Relaxed structures: Ti2Mo2AgCu3

In Ti2Mo2AgCu3, every Ti atom was replaced by Al, Ni, Nb or Ta. Each began in the structure of Ti2Mo2AgCu3, and the atoms and the lattice relaxed within its symmetry.

Ti2Mo2AgCu3 (P4mm), unstable to distortion according to a learned potential, relaxed in PBEsol (VASP):
{"group": "P4mm", "cell": {"a": 3.173, "c": 11.362}, "sites": [["Ag", "1b", 0.5, 0.5, 0.0543], ["Cu", "1a", 0, 0, 0.4475], ["Cu", "1a", 0, 0, 0.9283], ["Cu", "1b", 0.5, 0.5, 0.5554], ["Mo", "1b", 0.5, 0.5, 0.3246], ["Mo", "1b", 0.5, 0.5, 0.8066], ["Ti", "1a", 0, 0, 0.201], ["Ti", "1a", 0, 0, 0.6824]]}

Ti2Mo2AgCu3 (P4mm), unstable to distortion according to a learned potential, relaxed in SG4 (VASP):
{"group": "P4mm", "cell": {"a": 3.173, "c": 11.389}, "sites": [["Ag", "1b", 0.5, 0.5, 0.0543], ["Cu", "1a", 0, 0, 0.4474], ["Cu", "1a", 0, 0, 0.9284], ["Cu", "1b", 0.5, 0.5, 0.5554], ["Mo", "1b", 0.5, 0.5, 0.3248], ["Mo", "1b", 0.5, 0.5, 0.807], ["Ti", "1a", 0, 0, 0.2006], ["Ti", "1a", 0, 0, 0.6821]]}

Al2Mo2AgCu3 (P4mm), relaxed in PBEsol (VASP):
{"group": "P4mm", "cell": {"a": 2.753, "c": 14.54}, "sites": [["Ag", "1b", 0.5, 0.5, 0.058], ["Al", "1a", 0, 0, 0.196], ["Al", "1a", 0, 0, 0.6704], ["Cu", "1a", 0, 0, 0.4538], ["Cu", "1a", 0, 0, 0.9274], ["Cu", "1b", 0.5, 0.5, 0.5592], ["Mo", "1b", 0.5, 0.5, 0.3302], ["Mo", "1b", 0.5, 0.5, 0.805]]}

Al2Mo2AgCu3 (P4mm), relaxed in SG4 (VASP):
{"group": "P4mm", "cell": {"a": 2.753, "c": 14.555}, "sites": [["Ag", "1b", 0.5, 0.5, 0.058], ["Al", "1a", 0, 0, 0.1959], ["Al", "1a", 0, 0, 0.6706], ["Cu", "1a", 0, 0, 0.4536], ["Cu", "1a", 0, 0, 0.9275], ["Cu", "1b", 0.5, 0.5, 0.5592], ["Mo", "1b", 0.5, 0.5, 0.3301], ["Mo", "1b", 0.5, 0.5, 0.8051]]}

Ni2Mo2AgCu3 (P4mm), relaxed in PBEsol (VASP):
{"group": "P4mm", "cell": {"a": 2.625, "c": 14.786}, "sites": [["Ag", "1b", 0.5, 0.5, 0.0649], ["Cu", "1a", 0, 0, 0.4513], ["Cu", "1a", 0, 0, 0.9306], ["Cu", "1b", 0.5, 0.5, 0.5646], ["Mo", "1b", 0.5, 0.5, 0.3177], ["Mo", "1b", 0.5, 0.5, 0.7977], ["Ni", "1a", 0, 0, 0.1978], ["Ni", "1a", 0, 0, 0.6753]]}

Ni2Mo2AgCu3 (P4mm), relaxed in SG4 (VASP):
{"group": "P4mm", "cell": {"a": 2.627, "c": 14.79}, "sites": [["Ag", "1b", 0.5, 0.5, 0.0649], ["Cu", "1a", 0, 0, 0.4512], ["Cu", "1a", 0, 0, 0.9307], ["Cu", "1b", 0.5, 0.5, 0.5646], ["Mo", "1b", 0.5, 0.5, 0.3177], ["Mo", "1b", 0.5, 0.5, 0.7979], ["Ni", "1a", 0, 0, 0.1977], ["Ni", "1a", 0, 0, 0.6754]]}

Nb2Mo2AgCu3 (P4mm), relaxed in PBEsol (VASP):
{"group": "P4mm", "cell": {"a": 3.248, "c": 11.301}, "sites": [["Ag", "1b", 0.5, 0.5, 0.0499], ["Cu", "1a", 0, 0, 0.4498], ["Cu", "1a", 0, 0, 0.9335], ["Cu", "1b", 0.5, 0.5, 0.5521], ["Mo", "1b", 0.5, 0.5, 0.3214], ["Mo", "1b", 0.5, 0.5, 0.8049], ["Nb", "1a", 0, 0, 0.2026], ["Nb", "1a", 0, 0, 0.6859]]}

Nb2Mo2AgCu3 (P4mm), relaxed in SG4 (VASP):
{"group": "P4mm", "cell": {"a": 3.247, "c": 11.32}, "sites": [["Ag", "1b", 0.5, 0.5, 0.05], ["Cu", "1a", 0, 0, 0.4496], ["Cu", "1a", 0, 0, 0.9334], ["Cu", "1b", 0.5, 0.5, 0.5522], ["Mo", "1b", 0.5, 0.5, 0.3215], ["Mo", "1b", 0.5, 0.5, 0.8052], ["Nb", "1a", 0, 0, 0.2023], ["Nb", "1a", 0, 0, 0.6858]]}

Ta2Mo2AgCu3 (P4mm), relaxed in PBEsol (VASP):
{"group": "P4mm", "cell": {"a": 3.248, "c": 11.298}, "sites": [["Ag", "1b", 0.5, 0.5, 0.0503], ["Cu", "1a", 0, 0, 0.4497], ["Cu", "1a", 0, 0, 0.9335], ["Cu", "1b", 0.5, 0.5, 0.5526], ["Mo", "1b", 0.5, 0.5, 0.3217], ["Mo", "1b", 0.5, 0.5, 0.8055], ["Ta", "1a", 0, 0, 0.2017], ["Ta", "1a", 0, 0, 0.685]]}

Ta2Mo2AgCu3 (P4mm), relaxed in SG4 (VASP):
{"group": "P4mm", "cell": {"a": 3.247, "c": 11.322}, "sites": [["Ag", "1b", 0.5, 0.5, 0.0504], ["Cu", "1a", 0, 0, 0.4495], ["Cu", "1a", 0, 0, 0.9334], ["Cu", "1b", 0.5, 0.5, 0.5527], ["Mo", "1b", 0.5, 0.5, 0.3219], ["Mo", "1b", 0.5, 0.5, 0.8059], ["Ta", "1a", 0, 0, 0.2013], ["Ta", "1a", 0, 0, 0.6848]]}

Ni2Mo2AgCu3 (P4mm), held on the lattice of Ti2Mo2AgCu3, relaxed in r2SCAN (VASP):
{"group": "P4mm", "cell": {"a": 3.192, "c": 11.477}, "sites": [["Ag", "1b", 0.5, 0.5, 0.0612], ["Cu", "1a", 0, 0, 0.454], ["Cu", "1a", 0, 0, 0.9203], ["Cu", "1b", 0.5, 0.5, 0.5604], ["Mo", "1b", 0.5, 0.5, 0.3179], ["Mo", "1b", 0.5, 0.5, 0.7925], ["Ni", "1a", 0, 0, 0.2133], ["Ni", "1a", 0, 0, 0.6804]]}

Ni2Mo2AgCu3 (P4mm), held on the lattice of Ti2Mo2AgCu3, relaxed in PBEsol (VASP):
{"group": "P4mm", "cell": {"a": 3.173, "c": 11.363}, "sites": [["Ag", "1b", 0.5, 0.5, 0.0613], ["Cu", "1a", 0, 0, 0.4531], ["Cu", "1a", 0, 0, 0.9231], ["Cu", "1b", 0.5, 0.5, 0.5607], ["Mo", "1b", 0.5, 0.5, 0.3164], ["Mo", "1b", 0.5, 0.5, 0.7939], ["Ni", "1a", 0, 0, 0.2104], ["Ni", "1a", 0, 0, 0.6812]]}

Ni2Mo2AgCu3 (P4mm), held on the lattice of Ti2Mo2AgCu3, relaxed in SG4 (VASP):
{"group": "P4mm", "cell": {"a": 3.173, "c": 11.388}, "sites": [["Ag", "1b", 0.5, 0.5, 0.0614], ["Cu", "1a", 0, 0, 0.4527], ["Cu", "1a", 0, 0, 0.9233], ["Cu", "1b", 0.5, 0.5, 0.5608], ["Mo", "1b", 0.5, 0.5, 0.3164], ["Mo", "1b", 0.5, 0.5, 0.7941], ["Ni", "1a", 0, 0, 0.21], ["Ni", "1a", 0, 0, 0.6813]]}
